Relaxed structures: InGa5P3As3

In InGa5P3As3, every As atom was replaced by Sb or Bi. Each began in the structure of InGa5P3As3, and the atoms and the lattice relaxed within its symmetry.

InGa5P3Sb3 (P3m1), relaxed in r2SCAN:
{"group": "P3m1", "cell": {"a": 4.127, "c": 20.62}, "sites": [["Ga", "1b", "1/3", "2/3", 0.673], ["Ga", "1b", "1/3", "2/3", 0.9987], ["Ga", "1c", "2/3", "1/3", 0.148], ["Ga", "1c", "2/3", "1/3", 0.4961], ["Ga", "1c", "2/3", "1/3", 0.8493], ["In", "1b", "1/3", "2/3", 0.3391], ["P", "1b", "1/3", "2/3", 0.1146], ["P", "1b", "1/3", "2/3", 0.4625], ["P", "1c", "2/3", "1/3", 0.9643], ["Sb", "1b", "1/3", "2/3", 0.8009], ["Sb", "1c", "2/3", "1/3", 0.2764], ["Sb", "1c", "2/3", "1/3", 0.6252]]}

InGa5P3Sb3 (P3m1), relaxed in PBEsol:
{"group": "P3m1", "cell": {"a": 4.106, "c": 20.557}, "sites": [["Ga", "1b", "1/3", "2/3", 0.6735], ["Ga", "1b", "1/3", "2/3", 0.9984], ["Ga", "1c", "2/3", "1/3", 0.1461], ["Ga", "1c", "2/3", "1/3", 0.4961], ["Ga", "1c", "2/3", "1/3", 0.8501], ["In", "1b", "1/3", "2/3", 0.3399], ["P", "1b", "1/3", "2/3", 0.1145], ["P", "1b", "1/3", "2/3", 0.4629], ["P", "1c", "2/3", "1/3", 0.965], ["Sb", "1b", "1/3", "2/3", 0.8011], ["Sb", "1c", "2/3", "1/3", 0.2754], ["Sb", "1c", "2/3", "1/3", 0.625]]}

InGa5P3Bi3 (P3m1), relaxed in r2SCAN:
{"group": "P3m1", "cell": {"a": 4.186, "c": 21.088}, "sites": [["Bi", "1b", "1/3", "2/3", 0.8035], ["Bi", "1c", "2/3", "1/3", 0.2729], ["Bi", "1c", "2/3", "1/3", 0.6235], ["Ga", "1b", "1/3", "2/3", 0.6748], ["Ga", "1b", "1/3", "2/3", 0.9998], ["Ga", "1c", "2/3", "1/3", 0.1407], ["Ga", "1c", "2/3", "1/3", 0.4929], ["Ga", "1c", "2/3", "1/3", 0.8561], ["In", "1b", "1/3", "2/3", 0.3407], ["P", "1b", "1/3", "2/3", 0.1134], ["P", "1b", "1/3", "2/3", 0.4616], ["P", "1c", "2/3", "1/3", 0.9681]]}

InGa5P3Bi3 (P3m1), relaxed in PBEsol:
{"group": "P3m1", "cell": {"a": 4.16, "c": 21.066}, "sites": [["Bi", "1b", "1/3", "2/3", 0.8036], ["Bi", "1c", "2/3", "1/3", 0.2718], ["Bi", "1c", "2/3", "1/3", 0.6224], ["Ga", "1b", "1/3", "2/3", 0.0001], ["Ga", "1b", "1/3", "2/3", 0.6753], ["Ga", "1c", "2/3", "1/3", 0.1393], ["Ga", "1c", "2/3", "1/3", 0.4914], ["Ga", "1c", "2/3", "1/3", 0.8581], ["In", "1b", "1/3", "2/3", 0.3412], ["P", "1b", "1/3", "2/3", 0.1135], ["P", "1b", "1/3", "2/3", 0.4616], ["P", "1c", "2/3", "1/3", 0.9696]]}

InGa5P3Sb3 (P3m1), held on the lattice of InGa5P3As3, relaxed in r2SCAN:
{"group": "P3m1", "cell": {"a": 3.964, "c": 19.718}, "sites": [["Ga", "1b", "1/3", "2/3", 0.6734], ["Ga", "1b", "1/3", "2/3", 0.9981], ["Ga", "1c", "2/3", "1/3", 0.1454], ["Ga", "1c", "2/3", "1/3", 0.4955], ["Ga", "1c", "2/3", "1/3", 0.8504], ["In", "1b", "1/3", "2/3", 0.3407], ["P", "1b", "1/3", "2/3", 0.1151], ["P", "1b", "1/3", "2/3", 0.4642], ["P", "1c", "2/3", "1/3", 0.966], ["Sb", "1b", "1/3", "2/3", 0.8007], ["Sb", "1c", "2/3", "1/3", 0.2741], ["Sb", "1c", "2/3", "1/3", 0.6243]]}

InGa5P3Sb3 (P3m1), held on the lattice of InGa5P3As3, relaxed in PBEsol:
{"group": "P3m1", "cell": {"a": 3.955, "c": 19.662}, "sites": [["Ga", "1b", "1/3", "2/3", 0.6738], ["Ga", "1b", "1/3", "2/3", 0.998], ["Ga", "1c", "2/3", "1/3", 0.1432], ["Ga", "1c", "2/3", "1/3", 0.4949], ["Ga", "1c", "2/3", "1/3", 0.8517], ["In", "1b", "1/3", "2/3", 0.341], ["P", "1b", "1/3", "2/3", 0.1153], ["P", "1b", "1/3", "2/3", 0.4646], ["P", "1c", "2/3", "1/3", 0.9674], ["Sb", "1b", "1/3", "2/3", 0.8012], ["Sb", "1c", "2/3", "1/3", 0.2729], ["Sb", "1c", "2/3", "1/3", 0.624]]}
